Relaxed structures: Pt10HgPbSi2

Biaxial strain was applied to Pt10HgPbSi2 in the (100) plane. Positive strain is tensile. Indices refer to the conventional cell of the ordered crystal (Pmmm). On the tetragonal axes of the simpler crystal in which Hg and Pb aren't told apart, (100) is of the type {100}. The atoms and the rest of the lattice relaxed, so that the only stress is the imposed one.

Pt10HgPbSi2 (Pmmm), -0.5% biaxial strain in the (100) plane, relaxed in PBEsol (VASP):
{"group": "Pmmm", "cell": {"a": 3.981, "b": 7.125, "c": 7.87}, "sites": [["Hg", "1b", 0.5, 0, 0], ["Pb", "1d", 0.5, 0, 0.5], ["Pt", "2m", 0, 0.2972, 0], ["Pt", "2n", 0, 0.3018, 0.5], ["Pt", "2q", 0, 0, 0.2508], ["Pt", "4v", 0.5, 0.3004, 0.2482], ["Si", "2r", 0, 0.5, 0.2476]]}

Pt10HgPbSi2 (Pmmm), -1% biaxial strain in the (100) plane, relaxed in PBEsol (VASP):
{"group": "Pmmm", "cell": {"a": 4.007, "b": 7.089, "c": 7.831}, "sites": [["Hg", "1b", 0.5, 0, 0], ["Pb", "1d", 0.5, 0, 0.5], ["Pt", "2m", 0, 0.2964, 0], ["Pt", "2n", 0, 0.3013, 0.5], ["Pt", "2q", 0, 0, 0.2509], ["Pt", "4v", 0.5, 0.3004, 0.2483], ["Si", "2r", 0, 0.5, 0.2475]]}

Pt10HgPbSi2 (Pmmm), -1.5% biaxial strain in the (100) plane, relaxed in PBEsol (VASP):
{"group": "Pmmm", "cell": {"a": 4.033, "b": 7.053, "c": 7.791}, "sites": [["Hg", "1b", 0.5, 0, 0], ["Pb", "1d", 0.5, 0, 0.5], ["Pt", "2m", 0, 0.2958, 0], ["Pt", "2n", 0, 0.3009, 0.5], ["Pt", "2q", 0, 0, 0.251], ["Pt", "4v", 0.5, 0.3005, 0.2484], ["Si", "2r", 0, 0.5, 0.2474]]}

Pt10HgPbSi2 (Pmmm), -1.5% biaxial strain in the (100) plane, other dimensions held, relaxed in PBEsol (VASP):
{"group": "Pmmm", "cell": {"a": 3.956, "b": 7.053, "c": 7.791}, "sites": [["Hg", "1b", 0.5, 0, 0], ["Pb", "1d", 0.5, 0, 0.5], ["Pt", "2m", 0, 0.2966, 0], ["Pt", "2n", 0, 0.3011, 0.5], ["Pt", "2q", 0, 0, 0.2508], ["Pt", "4v", 0.5, 0.3, 0.2485], ["Si", "2r", 0, 0.5, 0.2476]]}
